Relaxed structures: PbCd2SeTe2

Hydrostatic pressure was applied to PbCd2SeTe2. The atoms and the lattice relaxed at each pressure.

PbCd2SeTe2 (P3m1), unstable to distortion according to a learned potential, relaxed in PBEsol:
{"group": "P3m1", "cell": {"a": 4.53, "c": 23.89}, "sites": [["Cd", "1a", 0, 0, 0.026], ["Cd", "1a", 0, 0, 0.4822], ["Cd", "1b", "1/3", "2/3", 0.184], ["Cd", "1c", "2/3", "1/3", 0.3238], ["Pb", "1b", "1/3", "2/3", 0.6456], ["Pb", "1c", "2/3", "1/3", 0.8473], ["Se", "1a", 0, 0, 0.5938], ["Se", "1b", "1/3", "2/3", 0.2955], ["Te", "1a", 0, 0, 0.1443], ["Te", "1b", "1/3", "2/3", 0.7803], ["Te", "1c", "2/3", "1/3", 0.443], ["Te", "1c", "2/3", "1/3", 0.9842]]}

PbCd2SeTe2 (P3m1), unstable to distortion according to a learned potential, relaxed in r2SCAN:
{"group": "P3m1", "cell": {"a": 4.577, "c": 24.141}, "sites": [["Cd", "1a", 0, 0, 0.0262], ["Cd", "1a", 0, 0, 0.4819], ["Cd", "1b", "1/3", "2/3", 0.1842], ["Cd", "1c", "2/3", "1/3", 0.3237], ["Pb", "1b", "1/3", "2/3", 0.6448], ["Pb", "1c", "2/3", "1/3", 0.8468], ["Se", "1a", 0, 0, 0.5936], ["Se", "1b", "1/3", "2/3", 0.2958], ["Te", "1a", 0, 0, 0.1448], ["Te", "1b", "1/3", "2/3", 0.7804], ["Te", "1c", "2/3", "1/3", 0.443], ["Te", "1c", "2/3", "1/3", 0.9847]]}

PbCd2SeTe2 (P3m1), unstable to distortion according to a learned potential, relaxed in r2SCAN+SOC:
{"group": "P3m1", "cell": {"a": 4.573, "c": 24.161}, "sites": [["Cd", "1a", 0, 0, 0.0263], ["Cd", "1a", 0, 0, 0.482], ["Cd", "1b", "1/3", "2/3", 0.1843], ["Cd", "1c", "2/3", "1/3", 0.3237], ["Pb", "1b", "1/3", "2/3", 0.6447], ["Pb", "1c", "2/3", "1/3", 0.8469], ["Se", "1a", 0, 0, 0.5935], ["Se", "1b", "1/3", "2/3", 0.2958], ["Te", "1a", 0, 0, 0.1448], ["Te", "1b", "1/3", "2/3", 0.7804], ["Te", "1c", "2/3", "1/3", 0.4429], ["Te", "1c", "2/3", "1/3", 0.9848]]}

PbCd2SeTe2 (P3m1), at 0.5 GPa, relaxed in HSE06:
{"group": "P3m1", "cell": {"a": 4.564, "c": 24.049}, "sites": [["Cd", "1a", 0, 0, 0.0257], ["Cd", "1a", 0, 0, 0.4823], ["Cd", "1b", "1/3", "2/3", 0.1839], ["Cd", "1c", "2/3", "1/3", 0.3239], ["Pb", "1b", "1/3", "2/3", 0.6452], ["Pb", "1c", "2/3", "1/3", 0.8467], ["Se", "1a", 0, 0, 0.5942], ["Se", "1b", "1/3", "2/3", 0.2957], ["Te", "1a", 0, 0, 0.1444], ["Te", "1b", "1/3", "2/3", 0.7805], ["Te", "1c", "2/3", "1/3", 0.4433], ["Te", "1c", "2/3", "1/3", 0.9842]]}

PbCd2SeTe2 (P3m1), at 0.5 GPa, relaxed in PBEsol:
{"group": "P3m1", "cell": {"a": 4.507, "c": 23.817}, "sites": [["Cd", "1a", 0, 0, 0.026], ["Cd", "1a", 0, 0, 0.4823], ["Cd", "1b", "1/3", "2/3", 0.1841], ["Cd", "1c", "2/3", "1/3", 0.3238], ["Pb", "1b", "1/3", "2/3", 0.6459], ["Pb", "1c", "2/3", "1/3", 0.8476], ["Se", "1a", 0, 0, 0.5937], ["Se", "1b", "1/3", "2/3", 0.2956], ["Te", "1a", 0, 0, 0.1441], ["Te", "1b", "1/3", "2/3", 0.7801], ["Te", "1c", "2/3", "1/3", 0.4428], ["Te", "1c", "2/3", "1/3", 0.9839]]}

PbCd2SeTe2 (P3m1), at 0.5 GPa, relaxed in r2SCAN:
{"group": "P3m1", "cell": {"a": 4.554, "c": 24.062}, "sites": [["Cd", "1a", 0, 0, 0.0262], ["Cd", "1a", 0, 0, 0.482], ["Cd", "1b", "1/3", "2/3", 0.1843], ["Cd", "1c", "2/3", "1/3", 0.3236], ["Pb", "1b", "1/3", "2/3", 0.6452], ["Pb", "1c", "2/3", "1/3", 0.8471], ["Se", "1a", 0, 0, 0.5936], ["Se", "1b", "1/3", "2/3", 0.2958], ["Te", "1a", 0, 0, 0.1447], ["Te", "1b", "1/3", "2/3", 0.7803], ["Te", "1c", "2/3", "1/3", 0.4428], ["Te", "1c", "2/3", "1/3", 0.9844]]}

PbCd2SeTe2 (P3m1), at 0.5 GPa, relaxed in r2SCAN+SOC:
{"group": "P3m1", "cell": {"a": 4.55, "c": 24.076}, "sites": [["Cd", "1a", 0, 0, 0.0263], ["Cd", "1a", 0, 0, 0.4821], ["Cd", "1b", "1/3", "2/3", 0.1844], ["Cd", "1c", "2/3", "1/3", 0.3237], ["Pb", "1b", "1/3", "2/3", 0.6451], ["Pb", "1c", "2/3", "1/3", 0.8472], ["Se", "1a", 0, 0, 0.5935], ["Se", "1b", "1/3", "2/3", 0.2958], ["Te", "1a", 0, 0, 0.1446], ["Te", "1b", "1/3", "2/3", 0.7802], ["Te", "1c", "2/3", "1/3", 0.4428], ["Te", "1c", "2/3", "1/3", 0.9845]]}

PbCd2SeTe2 (P3m1), at 1 GPa, relaxed in HSE06:
{"group": "P3m1", "cell": {"a": 4.542, "c": 23.971}, "sites": [["Cd", "1a", 0, 0, 0.0258], ["Cd", "1a", 0, 0, 0.4824], ["Cd", "1b", "1/3", "2/3", 0.184], ["Cd", "1c", "2/3", "1/3", 0.3238], ["Pb", "1b", "1/3", "2/3", 0.6455], ["Pb", "1c", "2/3", "1/3", 0.847], ["Se", "1a", 0, 0, 0.5941], ["Se", "1b", "1/3", "2/3", 0.2957], ["Te", "1a", 0, 0, 0.1443], ["Te", "1b", "1/3", "2/3", 0.7804], ["Te", "1c", "2/3", "1/3", 0.4431], ["Te", "1c", "2/3", "1/3", 0.984]]}

PbCd2SeTe2 (P3m1), at 1 GPa, relaxed in PBEsol:
{"group": "P3m1", "cell": {"a": 4.485, "c": 23.752}, "sites": [["Cd", "1a", 0, 0, 0.0261], ["Cd", "1a", 0, 0, 0.4824], ["Cd", "1b", "1/3", "2/3", 0.1842], ["Cd", "1c", "2/3", "1/3", 0.3237], ["Pb", "1b", "1/3", "2/3", 0.6463], ["Pb", "1c", "2/3", "1/3", 0.8479], ["Se", "1a", 0, 0, 0.5937], ["Se", "1b", "1/3", "2/3", 0.2955], ["Te", "1a", 0, 0, 0.144], ["Te", "1b", "1/3", "2/3", 0.78], ["Te", "1c", "2/3", "1/3", 0.4426], ["Te", "1c", "2/3", "1/3", 0.9837]]}

PbCd2SeTe2 (P3m1), at 1 GPa, relaxed in r2SCAN:
{"group": "P3m1", "cell": {"a": 4.532, "c": 23.988}, "sites": [["Cd", "1a", 0, 0, 0.0262], ["Cd", "1a", 0, 0, 0.4822], ["Cd", "1b", "1/3", "2/3", 0.1844], ["Cd", "1c", "2/3", "1/3", 0.3236], ["Pb", "1b", "1/3", "2/3", 0.6455], ["Pb", "1c", "2/3", "1/3", 0.8474], ["Se", "1a", 0, 0, 0.5935], ["Se", "1b", "1/3", "2/3", 0.2958], ["Te", "1a", 0, 0, 0.1445], ["Te", "1b", "1/3", "2/3", 0.7801], ["Te", "1c", "2/3", "1/3", 0.4427], ["Te", "1c", "2/3", "1/3", 0.9841]]}

PbCd2SeTe2 (P3m1), at 1 GPa, relaxed in r2SCAN+SOC:
{"group": "P3m1", "cell": {"a": 4.528, "c": 24.0}, "sites": [["Cd", "1a", 0, 0, 0.0263], ["Cd", "1a", 0, 0, 0.4823], ["Cd", "1b", "1/3", "2/3", 0.1845], ["Cd", "1c", "2/3", "1/3", 0.3236], ["Pb", "1b", "1/3", "2/3", 0.6455], ["Pb", "1c", "2/3", "1/3", 0.8474], ["Se", "1a", 0, 0, 0.5935], ["Se", "1b", "1/3", "2/3", 0.2958], ["Te", "1a", 0, 0, 0.1444], ["Te", "1b", "1/3", "2/3", 0.7801], ["Te", "1c", "2/3", "1/3", 0.4426], ["Te", "1c", "2/3", "1/3", 0.9841]]}

PbCd2SeTe2 (P3m1), at 2 GPa, relaxed in HSE06:
{"group": "P3m1", "cell": {"a": 4.499, "c": 23.841}, "sites": [["Cd", "1a", 0, 0, 0.0259], ["Cd", "1a", 0, 0, 0.4826], ["Cd", "1b", "1/3", "2/3", 0.1842], ["Cd", "1c", "2/3", "1/3", 0.3238], ["Pb", "1b", "1/3", "2/3", 0.6461], ["Pb", "1c", "2/3", "1/3", 0.8475], ["Se", "1a", 0, 0, 0.594], ["Se", "1b", "1/3", "2/3", 0.2957], ["Te", "1a", 0, 0, 0.144], ["Te", "1b", "1/3", "2/3", 0.7801], ["Te", "1c", "2/3", "1/3", 0.4428], ["Te", "1c", "2/3", "1/3", 0.9835]]}

PbCd2SeTe2 (P3m1), at 2 GPa, relaxed in PBEsol:
{"group": "P3m1", "cell": {"a": 4.442, "c": 23.646}, "sites": [["Cd", "1a", 0, 0, 0.0262], ["Cd", "1a", 0, 0, 0.4827], ["Cd", "1b", "1/3", "2/3", 0.1845], ["Cd", "1c", "2/3", "1/3", 0.3237], ["Pb", "1b", "1/3", "2/3", 0.6469], ["Pb", "1c", "2/3", "1/3", 0.8484], ["Se", "1a", 0, 0, 0.5935], ["Se", "1b", "1/3", "2/3", 0.2955], ["Te", "1a", 0, 0, 0.1436], ["Te", "1b", "1/3", "2/3", 0.7797], ["Te", "1c", "2/3", "1/3", 0.4422], ["Te", "1c", "2/3", "1/3", 0.9831]]}

PbCd2SeTe2 (P3m1), at 2 GPa, relaxed in r2SCAN+SOC:
{"group": "P3m1", "cell": {"a": 4.486, "c": 23.873}, "sites": [["Cd", "1a", 0, 0, 0.0263], ["Cd", "1a", 0, 0, 0.4826], ["Cd", "1b", "1/3", "2/3", 0.1847], ["Cd", "1c", "2/3", "1/3", 0.3236], ["Pb", "1b", "1/3", "2/3", 0.6461], ["Pb", "1c", "2/3", "1/3", 0.8479], ["Se", "1a", 0, 0, 0.5935], ["Se", "1b", "1/3", "2/3", 0.2957], ["Te", "1a", 0, 0, 0.144], ["Te", "1b", "1/3", "2/3", 0.7798], ["Te", "1c", "2/3", "1/3", 0.4423], ["Te", "1c", "2/3", "1/3", 0.9835]]}
